PbHgZn2Te2Se2 (P1)

PbHgZn2Te2Se2 was derived from MgHgZn2Te4 (I-4; itself made from HgTe by substitution) by replacing 50% of the Te by Se in an ordered pattern, then replacing Mg by Pb.

Method
We optimised the atoms and lattice with plane-wave HSE06 in our DFT code. For comparison we relaxed it with r2SCAN (our DFT code) and the machine-learned potential MACE-MPA-0.

Computing times, on virtual CPUs of a shared Intel Xeon server
Method | k-points | One run
HSE06 (our DFT code) | 3×3×4 | 2.7 min on 2 CPUs
HSE06 (VASP) | 3×3×3 | not given
r2SCAN (our DFT code) | 5×5×6 | 2.7 min on 2 CPUs
GLLB-SC (GPAW) | 5×5×6 | not given
DD-RSH-CAM (our DFT code) | 3×3×4 | 2.1 min on 2 CPUs
MACE-MPA-0 | n/a | under 1 s on 1 CPU
One run is the wall time to compute the 8-atom cell from scratch, at fixed geometry with those k-points, plus any analysis of its bands, orbitals and charges, which differs between methods. One run of DD-RSH-CAM (our DFT code) leaves out the run for its permittivity. Semilocal runs correct the energies, forces and stresses of HSE06 (our DFT code) and HSE06 (VASP) for a coarse k-mesh, and a single run's time leaves them out.

Spin-orbit coupling is left out of the properties listed below, though the crystal holds Hg, Pb and Te.

Structure
data_PbHgZn2Te2Se2
_symmetry_space_group_name_H-M 'P1'
_symmetry_Int_Tables_number 1
_cell_length_a 6.077
_cell_length_b 6.448
_cell_length_c 7.336
_cell_angle_alpha 110.21
_cell_angle_beta 113.1
_cell_angle_gamma 90.83
loop_
_atom_site_label
_atom_site_fract_x
_atom_site_fract_y
_atom_site_fract_z
Pb1 0.1831 0.7359 0.512
Zn1 0.0036 0.0176 0.9909
Zn2 0.7668 0.2395 0.4987
Se1 0.1195 0.1783 0.7761
Te1 0.6771 0.6263 0.7402
Se2 0.8464 0.2954 0.2126
Te2 0.386 0.8973 0.2567
Hg1 0.5174 0.5097 0.0129

Properties
Property | HSE06 | r2SCAN | MACE-MPA-0
Band gap (eV) | 1.30 | 0.90 | n/a
Formation energy (eV/atom) | −0.490 | −0.467 | −0.389
Volume per atom (Å³) | 30.54 | 30.12 | 31.53
Bulk modulus (GPa) | n/a | n/a | 25
Harmonic-mean electron mass (m_e) | 0.293 | 0.284 | n/a
Harmonic-mean hole mass (m_e) | 0.64 | n/a | n/a

In HSE06 the gap is indirect. PBEsol in our DFT code disagrees on the band gap, giving 0.56 eV.

Stability
At 0 K, MACE-MPA-0 finds no imaginary vibration in a supercell of 64 atoms.